Relaxed structures: ZnTe

Films of ZnTe were cut with (001), (010) or (100) faces. Each has the bulk's composition, and bare surfaces. The in-plane lattice was held at the bulk's, and all atoms relaxed.

The (001) surface of ZnTe (Pmmn), 8.6 Å film, relaxed in r2SCAN (VASP):
16
Lattice="4.3096 0 0 0 13.3704 0 0 0 21.441" pbc="T T F"
Te 0 6.685 6.078
Zn 2.155 6.685 7.383
Zn 0 0 7.479
Te 2.155 0 8.749
Te 2.155 4.65 9.451
Te 2.155 8.72 9.451
Zn 2.155 2.172 10.513
Zn 2.155 11.198 10.513
Zn 0 4.513 10.928
Zn 0 8.857 10.928
Te 0 2.035 11.99
Te 0 11.336 11.99
Te 0 6.685 12.692
Zn 2.155 6.685 13.962
Zn 0 0 14.058
Te 2.155 0 15.363

The (001) surface of ZnTe (Pmmn), 8.6 Å film, relaxed in PBEsol (GPAW):
16
Lattice="4.2742 0 0 0 13.1714 0 0 0 21.441" pbc="T T F"
Te 0 6.586 6.168
Zn 0 0 7.399
Zn 2.137 6.586 7.491
Te 2.137 0 8.7
Te 2.137 4.645 9.537
Te 2.137 8.526 9.537
Zn 2.137 2.129 10.421
Zn 2.137 11.042 10.421
Zn 0 4.456 11.02
Zn 0 8.715 11.02
Te 0 1.94 11.904
Te 0 11.231 11.904
Te 0 6.586 12.741
Zn 0 0 13.95
Zn 2.137 6.586 14.042
Te 2.137 0 15.273

The (010) surface of ZnTe (Pmmn), 13.2 Å film, relaxed in r2SCAN (VASP):
12
Lattice="6.43 0 0 0 4.3096 0 0 0 23.6845" pbc="T T F"
Te 4.339 0 6.238
Zn 3.096 2.155 6.952
Zn 5.879 0 8.379
Te 0.999 2.155 8.494
Zn 2.758 2.155 10.463
Te 4.308 0 10.558
Te 2.122 2.155 13.127
Zn 3.672 0 13.222
Te 5.431 0 15.19
Zn 0.551 2.155 15.306
Zn 3.334 0 16.732
Te 2.091 2.155 17.447

The (010) surface of ZnTe (Pmmn), 13.2 Å film, relaxed in PBEsol (GPAW):
12
Lattice="6.4503 0 0 0 4.2742 0 0 0 23.6845" pbc="T T F"
Te 4.315 0 6.337
Zn 3.086 2.137 7.079
Zn 5.874 0 8.439
Te 0.953 2.137 8.549
Zn 2.707 2.137 10.486
Te 4.258 0 10.552
Te 2.192 2.137 13.132
Zn 3.743 0 13.198
Te 5.497 0 15.135
Zn 0.576 2.137 15.245
Zn 3.364 0 16.606
Te 2.135 2.137 17.347

The (100) surface of ZnTe (Pmmn), 8.6 Å film, relaxed in r2SCAN (VASP):
24
Lattice="13.3704 0 0 0 6.43 0 0 0 19.4323" pbc="T T F"
Te 2.109 4.124 6.259
Te 11.262 4.124 6.259
Te 6.685 5.53 6.25
Zn 0 5.46 6.999
Zn 4.63 4.188 7.064
Zn 8.741 4.188 7.064
Zn 6.685 0.453 8.49
Zn 1.959 2.77 8.498
Zn 11.412 2.77 8.498
Te 0 0.992 8.687
Te 4.628 2.148 8.714
Te 8.743 2.148 8.714
Te 2.057 4.282 10.718
Te 11.313 4.282 10.718
Te 6.685 5.438 10.745
Zn 4.726 3.66 10.934
Zn 8.644 3.66 10.934
Zn 0 5.977 10.943
Zn 6.685 0.97 12.434
Zn 2.056 2.242 12.368
Zn 11.315 2.242 12.368
Te 0 0.9 13.182
Te 4.576 2.306 13.173
Te 8.794 2.306 13.173

The (100) surface of ZnTe (Pmmn), 8.6 Å film, relaxed in PBEsol (GPAW):
24
Lattice="13.1714 0 0 0 6.4503 0 0 0 19.4323" pbc="T T F"
Te 2.07 4.082 6.281
Te 11.102 4.082 6.281
Te 6.586 5.594 6.285
Zn 0 5.431 7.036
Zn 4.561 4.23 7.091
Zn 8.611 4.23 7.091
Zn 6.586 0.482 8.51
Zn 1.929 2.731 8.505
Zn 11.243 2.731 8.505
Te 0 0.951 8.692
Te 4.582 2.205 8.737
Te 8.59 2.205 8.737
Te 2.004 4.245 10.695
Te 11.167 4.245 10.695
Te 6.586 5.499 10.74
Zn 4.657 3.719 10.928
Zn 8.514 3.719 10.928
Zn 0 5.969 10.923
Zn 2.025 2.22 12.341
Zn 11.147 2.22 12.341
Zn 6.586 1.019 12.397
Te 0 0.856 13.148
Te 4.516 2.368 13.152
Te 8.655 2.368 13.152
